Relaxed structures: Ba2IrScO6

The Sc and Ir atoms of Ba2IrScO6 were arranged in different patterns on the sites that they share. All patterns used one cell of 20 atoms with 4 of these sites, and the atoms and the lattice relaxed.

Ba2IrScO6 (I4/mmm), spin-polarized, relaxed in r2SCAN (VASP):
{"group": "I4/mmm", "cell": {"a": 5.775, "c": 8.163}, "sites": [["Ba", "4d", 0, 0.5, 0.25], ["Ir", "2b", 0, 0, 0.5], ["O", "4e", 0, 0, 0.2572], ["O", "8h", 0.2428, 0.2428, 0.5], ["Sc", "2a", 0, 0, 0]]}

Ba2IrScO6 (I4/mmm), spin-polarized, relaxed in PBEsol (VASP) (doubtful):
{"group": "I4/mmm", "cell": {"a": 5.726, "c": 8.1}, "sites": [["Ba", "4d", 0, 0.5, 0.25], ["Ir", "2b", 0, 0, 0.5], ["O", "4e", 0, 0, 0.2566], ["O", "8h", 0.2434, 0.2434, 0.5], ["Sc", "2a", 0, 0, 0]]}

Ba2IrScO6 (P4/mmm), P4/mmm order with 67% unlike pairs, spin-polarized, relaxed in r2SCAN (VASP):
{"group": "P4/mmm", "cell": {"a": 5.806, "c": 4.059}, "sites": [["Ba", "2e", 0, 0.5, 0.5], ["Ir", "1c", 0.5, 0.5, 0], ["O", "1b", 0, 0, 0.5], ["O", "1d", 0.5, 0.5, 0.5], ["O", "4j", 0.2601, 0.2601, 0], ["Sc", "1a", 0, 0, 0]]}

Ba2IrScO6 (P4/mmm), P4/mmm order with 67% unlike pairs, spin-polarized, relaxed in PBEsol (VASP) (doubtful):
{"group": "P4/mmm", "cell": {"a": 5.762, "c": 4.012}, "sites": [["Ba", "2e", 0, 0.5, 0.5], ["Ir", "1c", 0.5, 0.5, 0], ["O", "1b", 0, 0, 0.5], ["O", "1d", 0.5, 0.5, 0.5], ["O", "4j", 0.259, 0.259, 0], ["Sc", "1a", 0, 0, 0]]}
